Relaxed structures: Ti3Ta2NbRu6

In Ti3Ta2NbRu6, one Ta atom in 4 (site 2 of 2) was replaced by Zr, Mo or W. All runs used one cell of 24 atoms, in which the atoms and the lattice relaxed.

Ti3Ta2NbRu6 (P4mm), relaxed in r2SCAN:
{"group": "P4mm", "cell": {"a": 4.392, "c": 9.371}, "sites": [["Nb", "1a", 0, 0, 0.9949], ["Ru", "2c", 0, 0.5, 0.1648], ["Ru", "2c", 0, 0.5, 0.5052], ["Ru", "2c", 0, 0.5, 0.8301], ["Ta", "1a", 0, 0, 0.336], ["Ta", "1b", 0.5, 0.5, 0.335], ["Ti", "1a", 0, 0, 0.6682], ["Ti", "1b", 0.5, 0.5, 0.6698], ["Ti", "1b", 0.5, 0.5, 0.9957]]}

Ti3Ta2NbRu6 (P4mm), relaxed in PBEsol:
{"group": "P4mm", "cell": {"a": 4.338, "c": 9.434}, "sites": [["Nb", "1a", 0, 0, 0.9946], ["Ru", "2c", 0, 0.5, 0.1617], ["Ru", "2c", 0, 0.5, 0.5086], ["Ru", "2c", 0, 0.5, 0.8296], ["Ta", "1a", 0, 0, 0.3366], ["Ta", "1b", 0.5, 0.5, 0.3353], ["Ti", "1a", 0, 0, 0.6684], ["Ti", "1b", 0.5, 0.5, 0.6697], ["Ti", "1b", 0.5, 0.5, 0.9955]]}

Zr substituting for Ta (site 2 of 2) in Ti3Ta2NbRu6 (P4mm), 1 in 4, relaxed in r2SCAN:
{"group": "I4mm", "cell": {"a": 6.238, "c": 18.739}, "sites": [["Nb", "4b", 0, 0.5, 0.4976], ["Ru", "8c", 0.2476, 0.2476, 0.5815], ["Ru", "8c", 0.2478, 0.2478, 0.7532], ["Ru", "8c", 0.25, 0.25, 0.4153], ["Ta", "2a", 0, 0, 0.6674], ["Ta", "4b", 0, 0.5, 0.1681], ["Ti", "2a", 0, 0, 0.3361], ["Ti", "2a", 0, 0, 0.4988], ["Ti", "2a", 0, 0, 0.8341], ["Ti", "2a", 0, 0, 0.9967], ["Ti", "4b", 0, 0.5, 0.3341], ["Zr", "2a", 0, 0, 0.1672]]}

Zr substituting for Ta (site 2 of 2) in Ti3Ta2NbRu6 (P4mm), 1 in 4, relaxed in PBEsol:
{"group": "I4mm", "cell": {"a": 6.187, "c": 18.7}, "sites": [["Nb", "4b", 0, 0.5, 0.4975], ["Ru", "8c", 0.2478, 0.2478, 0.5808], ["Ru", "8c", 0.248, 0.248, 0.754], ["Ru", "8c", 0.25, 0.25, 0.4152], ["Ta", "2a", 0, 0, 0.6675], ["Ta", "4b", 0, 0.5, 0.1682], ["Ti", "2a", 0, 0, 0.336], ["Ti", "2a", 0, 0, 0.4988], ["Ti", "2a", 0, 0, 0.8341], ["Ti", "2a", 0, 0, 0.9968], ["Ti", "4b", 0, 0.5, 0.3342], ["Zr", "2a", 0, 0, 0.1672]]}

Mo substituting for Ta (site 2 of 2) in Ti3Ta2NbRu6 (P4mm), 1 in 4, relaxed in r2SCAN:
{"group": "I4mm", "cell": {"a": 6.123, "c": 19.17}, "sites": [["Mo", "2a", 0, 0, 0.1678], ["Nb", "4b", 0, 0.5, 0.4977], ["Ru", "8c", 0.25, 0.25, 0.0781], ["Ru", "8c", 0.25, 0.25, 0.2565], ["Ru", "8c", 0.25, 0.25, 0.4153], ["Ta", "2a", 0, 0, 0.6678], ["Ta", "4b", 0, 0.5, 0.1685], ["Ti", "2a", 0, 0, 0.334], ["Ti", "2a", 0, 0, 0.4971], ["Ti", "2a", 0, 0, 0.8354], ["Ti", "2a", 0, 0, 0.9985], ["Ti", "4b", 0, 0.5, 0.3339]]}

Mo substituting for Ta (site 2 of 2) in Ti3Ta2NbRu6 (P4mm), 1 in 4, relaxed in PBEsol:
{"group": "I4mm", "cell": {"a": 6.075, "c": 19.13}, "sites": [["Mo", "2a", 0, 0, 0.1681], ["Nb", "4b", 0, 0.5, 0.4975], ["Ru", "8c", 0.2494, 0.2494, 0.0781], ["Ru", "8c", 0.2496, 0.2496, 0.2567], ["Ru", "8c", 0.25, 0.25, 0.915], ["Ta", "2a", 0, 0, 0.6679], ["Ta", "4b", 0, 0.5, 0.1684], ["Ti", "2a", 0, 0, 0.3343], ["Ti", "2a", 0, 0, 0.4971], ["Ti", "2a", 0, 0, 0.8354], ["Ti", "2a", 0, 0, 0.998], ["Ti", "4b", 0, 0.5, 0.334]]}

W substituting for Ta (site 2 of 2) in Ti3Ta2NbRu6 (P4mm), 1 in 4, relaxed in r2SCAN:
{"group": "I4mm", "cell": {"a": 6.115, "c": 19.229}, "sites": [["Nb", "4b", 0, 0.5, 0.4975], ["Ru", "8c", 0.2491, 0.2491, 0.0785], ["Ru", "8c", 0.2494, 0.2494, 0.2563], ["Ru", "8c", 0.25, 0.25, 0.4151], ["Ta", "2a", 0, 0, 0.6678], ["Ta", "4b", 0, 0.5, 0.1684], ["Ti", "2a", 0, 0, 0.3343], ["Ti", "2a", 0, 0, 0.4969], ["Ti", "2a", 0, 0, 0.8355], ["Ti", "2a", 0, 0, 0.9981], ["Ti", "4b", 0, 0.5, 0.334], ["W", "2a", 0, 0, 0.168]]}

W substituting for Ta (site 2 of 2) in Ti3Ta2NbRu6 (P4mm), 1 in 4, relaxed in PBEsol:
{"group": "I4mm", "cell": {"a": 6.069, "c": 19.182}, "sites": [["Nb", "4b", 0, 0.5, 0.4973], ["Ru", "8c", 0.2489, 0.2489, 0.0785], ["Ru", "8c", 0.2493, 0.2493, 0.2565], ["Ru", "8c", 0.25, 0.25, 0.4149], ["Ta", "2a", 0, 0, 0.6679], ["Ta", "4b", 0, 0.5, 0.1684], ["Ti", "2a", 0, 0, 0.3345], ["Ti", "2a", 0, 0, 0.4968], ["Ti", "2a", 0, 0, 0.8355], ["Ti", "2a", 0, 0, 0.9977], ["Ti", "4b", 0, 0.5, 0.3342], ["W", "2a", 0, 0, 0.1682]]}
